Magnetic moments of PrVB2 (Pnma)

The starting structure is that of HoMoC2 (Pnma), with Ho replaced by Pr, Mo replaced by V, and C replaced by B.

Method
VASP relaxed the atoms and the lattice in PBE, with PBE PAW potentials (B, V_pv, Pr_3), a 520 eV cutoff, Gaussian smearing of 0.1 eV and 5×6×3 k-points along the computed cell's own vectors. The spins are collinear and spin–orbit coupling is left out, so no moment has an orbital part. An atom's moment is the part within a sphere round it, so the atoms' moments needn't add up to the cell's.

Computing times, on virtual CPUs of a shared server
Method | k-points | Work | Runs | Total CPU time
PBE (VASP) | 5×6×3 | 1 cell of 16 atoms, relaxed | 4 | 53 min
A total includes any relaxation, mostly from another method's geometry, and further runs for band edges, spin states, other properties or references, whose cells and meshes can differ.

The atoms moved far, or the cell changed much in shape, as it relaxed. So its bonds may not be those of the starting structure. The 4f electrons of Pr are frozen in the core, as in Pr³⁺, so no computed moment includes theirs. By Hund's rules the free ion has 3.2 μB, from spin and orbit together, and a crystal's field can lower that. The PBE formation energy is against the pure elements, each relaxed by the same method, and has no fitted corrections. In a test on known compounds, such values lay typically 0.05 eV per atom from measured enthalpies, and over 0.18 in one case of ten. It doesn't show whether the crystal is stable against other compounds.

Structure
The crystal is orthorhombic, Pnma (No. 62), with a = 5.597 Å, b = 4.195 Å, c = 10.557 Å. These and the sites are of the conventional cell, and the computed one has 16 atoms.

Element | Site | Position | Spin moment in PBE, without the 4f electrons of Pr (μB)
B | 4c | 0.2191, 1/4, 0.7549 | 0.00
B | 4c | 0.0360, 1/4, 0.4031 | 0.00
V | 4c | 0.0231, 3/4, 0.3986 | 0.00
Pr | 4c | 0.0335, 1/4, 0.1392 | 0.00

Results
Net spin moment of the 16-atom cell, without the 4f electrons of Pr: PBE gives 0.00 μB
Formation energy: PBE gives −0.042 eV/atom
Volume: PBE gives 15.49 Å³ per atom

In PBE the state given has no atom with a moment of 0.1 μB or more, and no gap or one of under 0.1 eV. Its spins started with sizes of 2.5 μB on V. The crystal was first relaxed from a start with parallel spins, and two other patterns of signs were then tried at that geometry. Both ended with much the same moments as the first. An order that wasn't tried may lie lower. The relaxation kept the symmetry of the atoms and their starting spins. Any distortions of under 0.02 Å were then averaged out.